Relaxed structures: Mg2ScSbO6

One point defect at a time was put into Mg2ScSbO6: O vacancy (site 2 of 2); Sb-on-Mg antisite (site 2 of 2); Sc vacancy. The perfect cell has 40 atoms. Its lattice was held, and the atoms relaxed.

Mg2ScSbO6 (R3), relaxed in r2SCAN+rVV10:
{"group": "R3", "cell": {"a": 5.194, "c": 13.992}, "sites": [["Mg", "3a", 0, 0, 0], ["Mg", "3a", 0, 0, 0.5048], ["O", "9b", 0.0035, 0.7072, 0.3917], ["O", "9b", 0.0135, 0.3669, 0.5627], ["Sb", "3a", 0, 0, 0.2974], ["Sc", "3a", 0, 0, 0.7901]]}

A neutral O vacancy (site 2 of 2) in Mg2ScSbO6 (R3), 40-atom cell, relaxed in r2SCAN:
39
Lattice="0 -6.0096 -4.6807 -5.2045 3.0048 -4.6807 5.2045 3.0048 -4.6807" pbc="T T T"
Mg -2.635 -1.517 -11.665
Mg 2.611 -1.477 -11.636
Mg 0.038 2.994 -11.609
O -0.797 -1.62 -10.913
O 1.793 0.197 -10.847
O -0.923 1.318 -10.776
Sb 0.106 -0.182 -9.756
Mg 2.575 1.508 -9.35
Mg -2.566 1.462 -9.313
O -1.842 -3.157 -8.563
O 3.318 -3.151 -8.576
O -4.433 -1.307 -8.553
O -1.852 3.196 -8.592
O -1.558 -0.011 -8.45
O 3.673 -0.018 -8.533
O 0.777 1.359 -8.454
O 1.059 4.531 -8.546
Sc -0.025 3.04 -7.672
Sc -2.61 -1.508 -7.616
Sc 2.793 -1.531 -7.492
Mg -0.046 0.1 -6.902
O 1.705 -2.841 -6.181
O -0.93 -1.575 -6.166
O 1.871 -0.081 -6.176
O 4.303 1.651 -6.154
O -3.621 2.911 -6.158
O -0.719 -4.554 -6.149
O -3.339 -0.054 -6.11
O -0.931 1.675 -6.145
O 1.592 2.945 -6.126
Sb 0.002 -2.991 -5.186
Sb -2.631 1.517 -5.181
Sb 2.581 1.503 -5.215
Mg -0.06 2.951 -4.793
Mg -0.017 -5.99 -4.7
O 0.757 -1.666 -3.864
O -1.831 0.199 -3.862
O 1.038 1.493 -3.903
Sc -0.016 -0.002 -2.959

A neutral O vacancy (site 2 of 2) in Mg2ScSbO6 (R3), 40-atom cell, relaxed in PBEsol:
39
Lattice="0 -6.0202 -4.6724 -5.2137 3.0101 -4.6724 5.2137 3.0101 -4.6724" pbc="T T T"
Mg -2.642 -1.522 -11.643
Mg 2.616 -1.478 -11.612
Mg 0.039 3.004 -11.588
O -0.798 -1.636 -10.899
O 1.809 0.208 -10.831
O -0.929 1.324 -10.763
Sb 0.106 -0.18 -9.747
Mg -2.573 1.464 -9.285
Mg 2.58 1.51 -9.325
O 3.318 -3.152 -8.556
O -1.848 3.202 -8.576
O -1.849 -3.158 -8.542
O -4.435 -1.309 -8.534
O 3.676 -0.025 -8.512
O 1.058 4.534 -8.524
O -1.564 -0.016 -8.428
O 0.778 1.366 -8.426
Sc -0.026 3.046 -7.661
Sc -2.614 -1.511 -7.606
Sc 2.81 -1.537 -7.473
Mg -0.045 0.1 -6.885
O 1.713 -2.837 -6.179
O -0.937 -1.576 -6.165
O 1.878 -0.094 -6.172
O -3.64 2.916 -6.154
O -0.715 -4.571 -6.145
O -3.341 -0.065 -6.101
O -0.929 1.686 -6.141
O 4.316 1.663 -6.15
O 1.583 2.958 -6.114
Sb 0.001 -2.997 -5.184
Sb -2.637 1.519 -5.177
Sb 2.584 1.505 -5.214
Mg -0.061 2.954 -4.777
Mg -0.018 -6 -4.685
O 0.753 -1.664 -3.851
O -1.828 0.2 -3.851
O 1.038 1.488 -3.891
Sc -0.018 -0.002 -2.957

A neutral O vacancy (site 2 of 2) in Mg2ScSbO6 (R3), 40-atom cell, relaxed in r2SCAN+rVV10:
39
Lattice="0 -5.9978 -4.6641 -5.1942 2.9989 -4.6641 5.1942 2.9989 -4.6641" pbc="T T T"
Mg -2.629 -1.513 -11.624
Mg 2.606 -1.475 -11.596
Mg 0.034 2.983 -11.566
O -0.796 -1.615 -10.871
O 1.789 0.195 -10.807
O -0.923 1.315 -10.739
Sb 0.107 -0.182 -9.719
Mg -2.56 1.459 -9.283
Mg 2.572 1.506 -9.317
O -1.85 3.187 -8.559
O -1.836 -3.151 -8.529
O 3.313 -3.146 -8.545
O -4.427 -1.307 -8.521
O 3.664 -0.014 -8.501
O 1.057 4.524 -8.513
O -1.553 -0.007 -8.42
O 0.779 1.356 -8.425
Sc -2.606 -1.504 -7.591
Sc -0.025 3.033 -7.644
Sc 2.778 -1.526 -7.474
Mg -0.046 0.097 -6.877
O 1.702 -2.837 -6.161
O 1.864 -0.084 -6.155
O -0.72 -4.548 -6.128
O -0.931 -1.569 -6.144
O -3.333 -0.055 -6.09
O 4.298 1.645 -6.133
O -0.925 1.673 -6.124
O -3.614 2.91 -6.136
O 1.589 2.941 -6.107
Sb 0.001 -2.986 -5.169
Sb -2.625 1.515 -5.165
Sb 2.576 1.499 -5.2
Mg -0.056 2.951 -4.768
Mg -0.017 -5.979 -4.681
O 1.036 1.493 -3.886
O 0.759 -1.664 -3.849
O -1.828 0.197 -3.848
Sc -0.015 -0.004 -2.95

A neutral Sb-on-Mg antisite (site 2 of 2) in Mg2ScSbO6 (R3), 40-atom cell, relaxed in r2SCAN:
{"group": "R3", "cell": {"a": 10.409, "c": 14.042}, "sites": [["Mg", "3a", 0, 0, 0.9972], ["Mg", "9b", 0.0007, 0.5023, 0.0007], ["Mg", "9b", 0.0017, 0.5013, 0.5036], ["O", "9b", 0.013, 0.8427, 0.2311], ["O", "9b", 0.0163, 0.3402, 0.2283], ["O", "9b", 0.0189, 0.1834, 0.7214], ["O", "9b", 0.0211, 0.6853, 0.7266], ["O", "9b", 0.1352, 0.6768, 0.2265], ["O", "9b", 0.1484, 0.0032, 0.3931], ["O", "9b", 0.1525, 0.1494, 0.896], ["O", "9b", 0.1706, 0.4845, 0.7269], ["Sb", "3a", 0, 0, 0.2954], ["Sb", "3a", 0, 0, 0.5147], ["Sb", "9b", 0.1699, 0.3412, 0.6306], ["Sc", "3a", 0, 0, 0.7896], ["Sc", "9b", 0.01, 0.5062, 0.7904]]}

A neutral Sb-on-Mg antisite (site 2 of 2) in Mg2ScSbO6 (R3), 40-atom cell, relaxed in PBEsol:
{"group": "R3", "cell": {"a": 10.427, "c": 14.017}, "sites": [["Mg", "3a", 0, 0, 0.9978], ["Mg", "9b", 0.0007, 0.5022, 0.0012], ["Mg", "9b", 0.0014, 0.501, 0.5037], ["O", "9b", 0.0141, 0.8425, 0.2309], ["O", "9b", 0.0175, 0.3399, 0.2279], ["O", "9b", 0.019, 0.1826, 0.7217], ["O", "9b", 0.0211, 0.6848, 0.7269], ["O", "9b", 0.1365, 0.6782, 0.2262], ["O", "9b", 0.1495, 0.0043, 0.3931], ["O", "9b", 0.1514, 0.1488, 0.8956], ["O", "9b", 0.1701, 0.4845, 0.7276], ["Sb", "3a", 0, 0, 0.2951], ["Sb", "3a", 0, 0, 0.5153], ["Sb", "9b", 0.1696, 0.3412, 0.6301], ["Sc", "3a", 0, 0, 0.7895], ["Sc", "9b", 0.0097, 0.5061, 0.79]]}

A neutral Sb-on-Mg antisite (site 2 of 2) in Mg2ScSbO6 (R3), 40-atom cell, relaxed in r2SCAN+rVV10:
{"group": "R3", "cell": {"a": 10.388, "c": 13.992}, "sites": [["Mg", "3a", 0, 0, 0.9973], ["Mg", "9b", 0.0009, 0.5024, 0.0008], ["Mg", "9b", 0.0016, 0.5012, 0.5035], ["O", "9b", 0.0128, 0.8424, 0.2312], ["O", "9b", 0.0163, 0.3397, 0.2283], ["O", "9b", 0.0187, 0.1835, 0.7213], ["O", "9b", 0.0209, 0.6855, 0.7266], ["O", "9b", 0.135, 0.6769, 0.2262], ["O", "9b", 0.1482, 0.0028, 0.3935], ["O", "9b", 0.1521, 0.1496, 0.8959], ["O", "9b", 0.1712, 0.4847, 0.7271], ["Sb", "3a", 0, 0, 0.2955], ["Sb", "3a", 0, 0, 0.5156], ["Sb", "9b", 0.1699, 0.3413, 0.6303], ["Sc", "3a", 0, 0, 0.7894], ["Sc", "9b", 0.0101, 0.5062, 0.7901]]}

A neutral Sc vacancy in Mg2ScSbO6 (R3), 40-atom cell, spin-polarized, relaxed in r2SCAN:
{"group": "R3", "cell": {"a": 10.409, "c": 14.042}, "sites": [["Mg", "3a", 0, 0, 0.5035], ["Mg", "3a", 0, 0, 0.976], ["Mg", "9b", 0.0044, 0.5038, 0.999], ["Mg", "9b", 0.0079, 0.5056, 0.506], ["O", "9b", 0.0013, 0.6484, 0.3936], ["O", "9b", 0.0167, 0.8432, 0.2286], ["O", "9b", 0.018, 0.3459, 0.2284], ["O", "9b", 0.0197, 0.2074, 0.729], ["O", "9b", 0.148, 0.0034, 0.391], ["O", "9b", 0.1598, 0.4733, 0.7248], ["O", "9b", 0.164, 0.6774, 0.2336], ["O", "9b", 0.1658, 0.1582, 0.9003], ["Sb", "3a", 0, 0, 0.296], ["Sb", "9b", 0.163, 0.8294, 0.6279], ["Sc", "9b", 0.0001, 0.5004, 0.7902]]}

A neutral Sc vacancy in Mg2ScSbO6 (R3), 40-atom cell, spin-polarized, relaxed in PBEsol:
{"group": "R3", "cell": {"a": 10.427, "c": 14.017}, "sites": [["Mg", "3a", 0, 0, 0.5036], ["Mg", "3a", 0, 0, 0.977], ["Mg", "9b", 0.0035, 0.5033, 0.0007], ["Mg", "9b", 0.0081, 0.5058, 0.5058], ["O", "9b", 0.0172, 0.8426, 0.2285], ["O", "9b", 0.0182, 0.3444, 0.2275], ["O", "9b", 0.019, 0.6852, 0.7274], ["O", "9b", 0.0202, 0.2089, 0.7295], ["O", "9b", 0.1487, 0.0045, 0.3914], ["O", "9b", 0.1622, 0.4787, 0.7236], ["O", "9b", 0.164, 0.6785, 0.233], ["O", "9b", 0.167, 0.1568, 0.8991], ["Sb", "3a", 0, 0, 0.2955], ["Sb", "9b", 0.0019, 0.503, 0.2955], ["Sc", "9b", 0.0005, 0.5001, 0.7902]]}

A neutral Sc vacancy in Mg2ScSbO6 (R3), 40-atom cell, spin-polarized, relaxed in r2SCAN+rVV10:
{"group": "R3", "cell": {"a": 10.388, "c": 13.992}, "sites": [["Mg", "3a", 0, 0, 0.5035], ["Mg", "3a", 0, 0, 0.9766], ["Mg", "9b", 0.0042, 0.5038, 0.9992], ["Mg", "9b", 0.0078, 0.5056, 0.506], ["O", "9b", 0.0013, 0.6485, 0.3936], ["O", "9b", 0.0164, 0.8428, 0.2286], ["O", "9b", 0.0179, 0.3454, 0.2284], ["O", "9b", 0.0194, 0.2066, 0.7292], ["O", "9b", 0.1478, 0.003, 0.3912], ["O", "9b", 0.1605, 0.4739, 0.7248], ["O", "9b", 0.1643, 0.6776, 0.2335], ["O", "9b", 0.1656, 0.1577, 0.8997], ["Sb", "3a", 0, 0, 0.2959], ["Sb", "9b", 0.1631, 0.8295, 0.6278], ["Sc", "9b", 0.0002, 0.5005, 0.7901]]}
